Computed properties of Zr2AgZn (P4/mmm)

This crystal was derived from Zr2AuZn (P4/mmm) by replacing Au by Ag.

How was it computed?
Our DFT code relaxed the cell in r2SCAN, with our DFT code's soft PAW datasets, plane waves to 500 eV, Gaussian smearing of 0.1 eV. A copy was also relaxed with the hybrid HSE06 (our DFT code), PBEsol (our DFT code) and mBEEF (VASP).

Computing times, on virtual CPUs of a shared AMD EPYC server
Method | k-points | One run
r2SCAN (our DFT code) | 12×12×5 | 31 s on 1 CPU
r2SCAN (GPAW) | 12×12×5 | not given
PBEsol (our DFT code) | 12×12×5 | 27 s on 1 CPU
TPSS (VASP) | 12×12×5 | not given
mBEEF (VASP) | 12×12×5 | not given
HSE06 (our DFT code) | 10×10×4 | 27 s on 4 CPUs
HSE12s (our DFT code) | 10×10×4 | 29 s on 4 CPUs
One run is the wall time to compute the 4-atom cell from scratch, at fixed geometry with those k-points, plus any analysis of its bands, orbitals and charges, which differs between methods.

The Fermi velocity is from interpolated bands, which at times puts it 10 to 20% too low. HSE06 tends to make a metal's bands too wide and its moments too large, so a GGA is often nearer to measurement. mBEEF is a meta-GGA that was fitted to molecules, solids and adsorption together. The density of states is a broadened average over interpolated bands, and can be 20% or more from the value at the Fermi level itself.

Where are the atoms?
Tetragonal, P4/mmm (No. 123), with a = 3.112 Å, c = 7.878 Å
Zn 1d (1/2, 1/2, 1/2)
Zr 2g (0, 0, 0.264)
Ag 1c (1/2, 1/2, 0)

What does the calculation predict?
Property | Method and value
Formation energy (eV/atom) | r2SCAN gives −0.144, HSE06 gives −0.097, PBEsol gives −0.173, mBEEF gives −0.193
Volume per atom (Å³) | r2SCAN gives 19.07, HSE06 gives 19.28, PBEsol gives 18.45, mBEEF gives 18.99
Bulk modulus (GPa) | HSE06 gives 105, PBEsol gives 113
Density of states at E_F (states/eV per atom) | r2SCAN gives 0.91, HSE06 gives 0.69, PBEsol gives 0.96, mBEEF gives 0.97
Shear modulus (GPa) | PBEsol gives 30
Highest phonon at Γ (cm⁻¹) | r2SCAN gives 183, HSE06 gives 180, PBEsol gives 189
Mean Fermi velocity (10⁵ m/s) | r2SCAN gives 3.5, HSE06 gives 4.1, PBEsol gives 3.5, mBEEF gives 3.6

It has no band gap in r2SCAN, and the states at the Fermi level are mainly Zr d. It has none in HSE06 or HSE12s either. The machine-learned potential SevenNet-0 has no result, as it relaxes the crystal to another structure.

What is known of its stability?
At 0 K, r2SCAN finds no imaginary vibration at the zone centre.